Relaxed structures: ZnS

Biaxial strain was applied to ZnS in the (0001) plane. Positive strain is tensile. The atoms and the rest of the lattice relaxed, so that the only stress is the imposed one.

ZnS (P63mc), -1.6% biaxial strain in the (0001) plane, relaxed in PBEsol (VASP):
{"group": "P6_3mc", "cell": {"a": 3.723, "c": 6.274}, "sites": [["S", "2b", "1/3", "2/3", 0.372], ["Zn", "2b", "1/3", "2/3", 0.003]]}

ZnS (P63mc), -2.4% biaxial strain in the (0001) plane, relaxed in PBEsol (VASP):
{"group": "P6_3mc", "cell": {"a": 3.693, "c": 6.306}, "sites": [["S", "2b", "1/3", "2/3", 0.3706], ["Zn", "2b", "1/3", "2/3", 0.0044]]}

ZnS (P63mc), -2.4% biaxial strain in the (0001) plane, other dimensions held, relaxed in PBEsol (VASP):
{"group": "P6_3mc", "cell": {"a": 3.693, "c": 6.211}, "sites": [["S", "2b", "1/3", "2/3", 0.3719], ["Zn", "2b", "1/3", "2/3", 0.0031]]}
